Relaxed structures: B3AlP3As

In B3AlP3As at 1.5 GPa, every P atom was replaced by N or Sb. Each began in the structure of B3AlP3As, and the atoms and the lattice relaxed at 1.5 GPa within its symmetry.

B3AlP3As (Amm2), at 1.5 GPa, relaxed in AM05 (VASP):
{"group": "Amm2", "cell": {"a": 3.348, "b": 6.89, "c": 9.749}, "sites": [["Al", "2a", 0, 0, 0.5108], ["As", "2b", 0.5, 0, 0.3537], ["B", "2a", 0, 0, 0.0012], ["B", "4e", 0.5, 0.247, 0.7464], ["P", "2b", 0.5, 0, 0.8743], ["P", "4d", 0, 0.2284, 0.1336]]}

B3AlP3As (Amm2), at 1.5 GPa, relaxed in LDA (CP2K):
{"group": "Amm2", "cell": {"a": 3.325, "b": 6.83, "c": 9.675}, "sites": [["Al", "2a", 0, 0, 0.5097], ["As", "2b", 0.5, 0, 0.3539], ["B", "2a", 0, 0, 0.0017], ["B", "4e", 0.5, 0.247, 0.7465], ["P", "2b", 0.5, 0, 0.8747], ["P", "4d", 0, 0.2296, 0.1336]]}

B3AlN3As (Amm2), at 1.5 GPa, relaxed in r2SCAN (our DFT code):
{"group": "Amm2", "cell": {"a": 2.581, "b": 7.012, "c": 7.987}, "sites": [["Al", "2a", 0, 0, 0.6736], ["As", "2b", 0.5, 0, 0.4063], ["B", "2a", 0, 0, 0.9665], ["B", "4e", 0.5, 0.1465, 0.1895], ["N", "2b", 0.5, 0, 0.8562], ["N", "4d", 0, 0.1833, 0.1091]]}

B3AlN3As (Amm2), at 1.5 GPa, relaxed in PBEsol (our DFT code):
{"group": "Amm2", "cell": {"a": 2.581, "b": 6.9, "c": 8.011}, "sites": [["Al", "2a", 0, 0, 0.6736], ["As", "2b", 0.5, 0, 0.4057], ["B", "2a", 0, 0, 0.967], ["B", "4e", 0.5, 0.1488, 0.19], ["N", "2b", 0.5, 0, 0.8573], ["N", "4d", 0, 0.1846, 0.1082]]}

B3AlN3As (Amm2), at 1.5 GPa, relaxed in AM05 (VASP):
{"group": "Amm2", "cell": {"a": 2.582, "b": 6.898, "c": 8.008}, "sites": [["Al", "2a", 0, 0, 0.6741], ["As", "2b", 0.5, 0, 0.4061], ["B", "2a", 0, 0, 0.9674], ["B", "4e", 0.5, 0.1485, 0.1896], ["N", "2b", 0.5, 0, 0.8573], ["N", "4d", 0, 0.1843, 0.1079]]}

B3AlN3As (Amm2), at 1.5 GPa, relaxed in OFR2 (VASP):
{"group": "Amm2", "cell": {"a": 2.592, "b": 6.911, "c": 8.05}, "sites": [["Al", "2a", 0, 0, 0.6723], ["As", "2b", 0.5, 0, 0.4062], ["B", "2a", 0, 0, 0.9656], ["B", "4e", 0.5, 0.1482, 0.1911], ["N", "2b", 0.5, 0, 0.856], ["N", "4d", 0, 0.1865, 0.1088]]}

B3AlN3As (Amm2), at 1.5 GPa, relaxed in HSE06 (our DFT code):
{"group": "Amm2", "cell": {"a": 2.57, "b": 6.946, "c": 7.997}, "sites": [["Al", "2a", 0, 0, 0.6746], ["As", "2b", 0.5, 0, 0.4051], ["B", "2a", 0, 0, 0.9672], ["B", "4e", 0.5, 0.1464, 0.1892], ["N", "2b", 0.5, 0, 0.8571], ["N", "4d", 0, 0.1848, 0.1088]]}

B3AlSb3As (Amm2), at 1.5 GPa, relaxed in r2SCAN (our DFT code):
{"group": "Amm2", "cell": {"a": 3.765, "b": 7.563, "c": 10.809}, "sites": [["Al", "2a", 0, 0, 0.4878], ["As", "2b", 0.5, 0, 0.3555], ["B", "2a", 0, 0, 0.0031], ["B", "4e", 0.5, 0.2373, 0.2541], ["Sb", "2b", 0.5, 0, 0.8784], ["Sb", "4d", 0, 0.235, 0.1335]]}

B3AlSb3As (Amm2), at 1.5 GPa, relaxed in PBEsol (our DFT code):
{"group": "Amm2", "cell": {"a": 3.745, "b": 7.52, "c": 10.765}, "sites": [["Al", "2a", 0, 0, 0.4879], ["As", "2b", 0.5, 0, 0.3544], ["B", "2a", 0, 0, 0.0029], ["B", "4e", 0.5, 0.2382, 0.2543], ["Sb", "2b", 0.5, 0, 0.8783], ["Sb", "4d", 0, 0.2348, 0.1339]]}

B3AlSb3As (Amm2), at 1.5 GPa, relaxed in AM05 (VASP):
{"group": "Amm2", "cell": {"a": 3.753, "b": 7.534, "c": 10.786}, "sites": [["Al", "2a", 0, 0, 0.4878], ["As", "2b", 0.5, 0, 0.3545], ["B", "2a", 0, 0, 0.0027], ["B", "4e", 0.5, 0.2382, 0.2544], ["Sb", "2b", 0.5, 0, 0.8783], ["Sb", "4d", 0, 0.2347, 0.1339]]}

B3AlSb3As (Amm2), at 1.5 GPa, relaxed in OFR2 (VASP):
{"group": "Amm2", "cell": {"a": 3.762, "b": 7.555, "c": 10.799}, "sites": [["Al", "2a", 0, 0, 0.488], ["As", "2b", 0.5, 0, 0.3556], ["B", "2a", 0, 0, 0.0028], ["B", "4e", 0.5, 0.238, 0.2543], ["Sb", "2b", 0.5, 0, 0.8781], ["Sb", "4d", 0, 0.2352, 0.1335]]}

B3AlSb3As (Amm2), at 1.5 GPa, relaxed in HSE06 (our DFT code):
{"group": "Amm2", "cell": {"a": 3.751, "b": 7.533, "c": 10.776}, "sites": [["Al", "2a", 0, 0, 0.4881], ["As", "2b", 0.5, 0, 0.3549], ["B", "2a", 0, 0, 0.0029], ["B", "4e", 0.5, 0.238, 0.2541], ["Sb", "2b", 0.5, 0, 0.8783], ["Sb", "4d", 0, 0.2346, 0.1338]]}

B3AlSb3As (Amm2), at 1.5 GPa, relaxed in LDA (CP2K):
{"group": "Amm2", "cell": {"a": 3.72, "b": 7.468, "c": 10.675}, "sites": [["Al", "2a", 0, 0, 0.4884], ["As", "2b", 0.5, 0, 0.355], ["B", "2a", 0, 0, 0.0029], ["B", "4e", 0.5, 0.2384, 0.2541], ["Sb", "2b", 0.5, 0, 0.8783], ["Sb", "4d", 0, 0.235, 0.1336]]}
